Crystal record: Hf3RhAu2Al3 (P-62m)

The starting structure is a calculated one from the Open Quantum Materials Database.

VASP relaxed the cell in r2SCAN, with PBE PAW potentials (Al, Rh_pv, Hf_pv, Au), a 450 eV cutoff, Gaussian smearing of 0.1 eV. That geometry also served for the hybrid HSE06 (VASP). A copy was also relaxed with PBEsol (VASP) and the machine-learned potential PET-MAD-S 1.6.

Computing times, on virtual CPUs of a shared Intel Xeon server
Method | k-points | One run
r2SCAN (VASP) | 6×6×9 | not given
r2SCAN (GPAW) | 6×6×9 | 10 min on 8 CPUs
PBEsol (VASP) | 6×6×9 | not given
MS-B86bl (VASP) | 6×6×9 | not given
HSE06 (VASP) | 6×6×8 | not given
PET-MAD-S 1.6 | n/a | under 1 s on 1 CPU
PBEsol+DMFT (w2dynamics) | 8×6×6 | not given
One run is the wall time to compute the 9-atom cell from scratch, at fixed geometry with those k-points, plus any analysis of its bands, orbitals and charges, which differs between methods. HSE06 (VASP) takes its exact exchange from every second k-point along each axis. DMFT's k-points and times are for primitive cells, which can have fewer atoms, and one run covers its bands and all the iterations of its loop.

HSE06 tends to make a metal's bands too wide and its moments too large, so a GGA is often nearer to measurement. The density of states is a broadened average over interpolated bands, and can be 20% or more from the value at the Fermi level itself.

Property | r2SCAN | HSE06 | PBEsol | PET-MAD-S 1.6
Formation energy (eV/atom) | −0.792 | n/a | −0.743 | −0.765
Volume per atom (Å³) | 17.59 | n/a | 17.38 | 17.54
Bulk modulus (GPa) | n/a | n/a | 160 | 147
Density of states at E_F (states/eV per atom) | 0.44 | 0.33 | 0.48 | n/a
Shear modulus (GPa) | n/a | n/a | 73 | 68
Debye temperature from elasticity (K) | n/a | n/a | 319 | 309
Highest phonon at Γ (cm⁻¹) | n/a | n/a | 367 | 365

It has no band gap in r2SCAN. It has none in HSE06 either. Dynamical mean-field theory (PBEsol+DMFT in w2dynamics; U = 4.5 eV and J = 0.67 eV on Rh d) describes the paramagnet at 600 K. Such results depend on U and J. The paramagnet is a Fermi liquid. It has a mass enhancement of 1.0 and no large unscreened d moment.

At 0 K, PBEsol finds no imaginary vibration at the zone centre.

{"space_group": "P-62m (No. 189)", "abc_angstrom": [6.684, 6.684, 4.092], "angles": [90, 90, 120], "sites": [["Al", "3g", 0, 0.2399, 0.5], ["Rh", "1a", 0, 0, 0], ["Hf", "3f", 0, 0.589, 0], ["Au", "2d", 0.3333, 0.6667, 0.5]]}